Computed properties of Cu7Ge (Fm-3m)

This crystal was built from Cu7Si (Fm-3m) by replacing Si by Ge.

We optimised the atoms and lattice with plane-wave r2SCAN in our DFT code, keeping the symmetry. For comparison we relaxed it with the hybrid HSE06 (our DFT code) and PBEsol (our DFT code).

Computing times, on virtual CPUs of a shared AMD EPYC server
Method | k-points | One run
r2SCAN (our DFT code) | 9×9×9 | 39 s on 1 CPU
PBEsol (our DFT code) | 9×9×9 | 20 s on 1 CPU
r2SCAN+SOC (our DFT code) | 9×9×9 | 91 s on 1 CPU
HSE06 (our DFT code) | 7×7×7 | 40 s on 6 CPUs
HSE12s (our DFT code) | 7×7×7 | 44 s on 6 CPUs
One run is the wall time to compute the 8-atom cell from scratch, at fixed geometry with those k-points, plus any analysis of its bands, orbitals and charges, which differs between methods.

The resistivity is only the part that phonons cause in a perfect, ordered crystal, by the Boltzmann equation with harmonic phonons and no thermal expansion. In tests, half of 74 compounds measured 1.1 to 2 times r2SCAN's value, or 1.2 to 2.1 times PBEsol's, in part from their defects. A quarter measured more, carbides often several times as much, and a few about a third less than was computed. HSE06 tends to make a metal's bands too wide and its moments too large, so a GGA is often nearer to measurement. The density of states is a broadened average over interpolated bands, and can be 20% or more from the value at the Fermi level itself. A review of the runs doubts the density of states, as the k-mesh, or the interpolation on it, may be too coarse.

Property | r2SCAN | HSE06 | PBEsol
Formation energy (eV/atom) | 0.008 | −0.014 | −0.018
Volume per atom (Å³) | 11.87 | 12.31 | 11.74
Resistivity from phonons at 300 K (mean over directions), in μΩ cm | 6.32 | n/a | 5.85
Bulk modulus (GPa) | n/a | 128 | 158
Density of states at E_F (states/eV per atom) | 0.26 | 0.23 | 0.28
Shear modulus (GPa) | n/a | 54 | n/a

It has no band gap in r2SCAN. It has none in HSE06 or HSE12s either. The tight-binding model GFN1-xTB disagrees on the shear modulus, giving 14 GPa. Local-orbital vdW-DF in the program SIESTA disagrees on the volume per atom, giving 13.21 Å³.

At 0 K, r2SCAN finds no imaginary vibration in a supercell of 64 atoms.

{"space_group": "Fm-3m (No. 225)", "abc_angstrom": [7.242, 7.242, 7.242], "angles": [90, 90, 90], "sites": [["Ge", "4b", 0, 0, 0.5], ["Cu", "4a", 0, 0, 0], ["Cu", "24d", 0, 0.25, 0.25]]}